Relaxed structures: HfZrO4

One point defect at a time was put into HfZrO4: Zr vacancy; Cu interstitial. The perfect cell has 24 atoms. Its lattice was held, and the atoms relaxed.

A neutral Zr vacancy in HfZrO4 (Pc), 24-atom cell, spin-polarized, relaxed in PBEsol (VASP):
23
Lattice="4.2327 0 5.1911 -5.1047 5.1857 0.0063 -5.1047 -5.1857 0.0063" pbc="T T T"
O -2.227 -0.007 0.019
O -7.485 0.23 0.152
O -5.576 3.133 0.834
Hf -3.725 4.099 1.007
Hf -3.917 -1.109 1.097
O -5.761 -1.966 1.466
Zr -1.735 1.436 1.473
Zr -6.773 1.627 1.546
O -5.035 0.519 1.675
O 0.103 0.454 1.676
O -3.383 -2.65 2.375
O -2.868 0.017 2.522
O -3.256 2.646 2.523
O -7.824 -0.044 2.672
O -0.958 -3.236 3.505
O -0.972 1.964 3.503
Hf -4.242 1.088 3.698
Hf 0.905 1.119 3.669
Zr -2.062 3.684 4.031
O -5.382 -0.53 4.27
O -0.187 -0.49 4.376
O 1.401 -2.541 5.06
O 1.338 2.445 5.187

A neutral Cu interstitial in HfZrO4 (Pc), 24-atom cell, relaxed in PBEsol (VASP):
25
Lattice="4.2327 0 5.1911 -5.1047 5.1857 0.0063 -5.1047 -5.1857 0.0063" pbc="T T T"
O -7.457 0.03 0.077
O -2.324 0.043 0.055
O -5.611 -2.112 0.824
O -5.607 3.082 0.798
Hf -3.854 -1.066 1.042
Hf -3.874 4.133 1.093
Zr -6.753 1.519 1.471
Zr -1.676 1.512 1.46
O -4.994 0.508 1.702
O 0.077 0.451 1.784
O -3.236 -2.598 2.462
O -3.26 2.638 2.47
O -2.621 0.007 2.628
O -7.839 -0.061 2.672
O -0.921 -3.037 3.374
Cu -4.822 -1.592 3.359
O -0.966 2.089 3.449
Hf -4.284 1.067 3.608
Hf 0.818 0.989 3.652
Zr -2.1 -1.51 4.073
Zr -2.212 3.663 4.13
O -0.362 -0.458 4.353
O -5.635 -0.268 4.468
O 1.38 -2.644 5.067
O 1.377 2.541 5.058
